Relaxed structures: WGeSi

One point defect at a time was put into WGeSi: Ge vacancy; W vacancy (next to 4 Ge and 6 Si); Si-on-W antisite (next to 4 Ge and 6 Si). The perfect cell has 36 atoms. Its lattice was held, and the atoms relaxed.

A neutral Ge vacancy in WGeSi (Cmmm), 36-atom cell, relaxed in PBEsol (VASP):
{"group": "Imm2", "cell": {"a": 9.211, "b": 13.826, "c": 8.0}, "sites": [["Ge", "2a", 0, 0, 0.8595], ["Ge", "2b", 0, 0.5, 0.3339], ["Ge", "2b", 0, 0.5, 0.6693], ["Ge", "4d", 0, 0.1501, 0.3224], ["Ge", "4d", 0, 0.1659, 0.6663], ["Ge", "4d", 0, 0.3319, 0.1692], ["Ge", "4d", 0, 0.3331, 0.8333], ["Si", "4c", 0.2359, 0, 0.3329], ["Si", "4c", 0.2495, 0, 0.6633], ["Si", "8e", 0.247, 0.164, 0.1611], ["Si", "8e", 0.2494, 0.3325, 0.3375], ["W", "2a", 0, 0, 0.5128], ["W", "2b", 0, 0.5, 0.0001], ["W", "4c", 0.2438, 0.5, 0.4977], ["W", "4d", 0, 0.1704, 0.9967], ["W", "4d", 0, 0.3319, 0.4998], ["W", "8e", 0.2496, 0.3327, 0.0002]]}

A neutral W vacancy (next to 4 Ge and 6 Si) in WGeSi (Cmmm), 36-atom cell, relaxed in PBEsol (VASP):
{"group": "Immm", "cell": {"a": 8.0, "b": 9.211, "c": 13.826}, "sites": [["Ge", "8n", 0.1608, 0.2603, 0], ["Ge", "16o", 0.1668, 0.2519, 0.3334], ["Si", "4e", 0.1644, 0.5, 0.5], ["Si", "4f", 0.1568, 0, 0.5], ["Si", "8m", 0.1572, 0.5, 0.1643], ["Si", "8m", 0.1629, 0, 0.1658], ["W", "2a", 0, 0, 0], ["W", "4h", 0, 0.2491, 0.5], ["W", "4i", 0, 0, 0.3312], ["W", "4j", 0, 0.5, 0.3348], ["W", "8l", 0, 0.2519, 0.1663]]}

A neutral Si-on-W antisite (next to 4 Ge and 6 Si) in WGeSi (Cmmm), 36-atom cell, relaxed in PBEsol (VASP):
{"group": "Immm", "cell": {"a": 8.0, "b": 9.211, "c": 13.826}, "sites": [["Ge", "8n", 0.1667, 0.2468, 0], ["Ge", "16o", 0.1664, 0.2506, 0.3333], ["Si", "2d", 0, 0.5, 0], ["Si", "4e", 0.1627, 0.5, 0.5], ["Si", "4f", 0.1573, 0, 0.5], ["Si", "8m", 0.1619, 0.5, 0.1702], ["Si", "8m", 0.1633, 0, 0.1655], ["W", "2a", 0, 0, 0], ["W", "4h", 0, 0.2506, 0.5], ["W", "4i", 0, 0, 0.3293], ["W", "4j", 0, 0.5, 0.3357], ["W", "8l", 0, 0.2505, 0.1661]]}
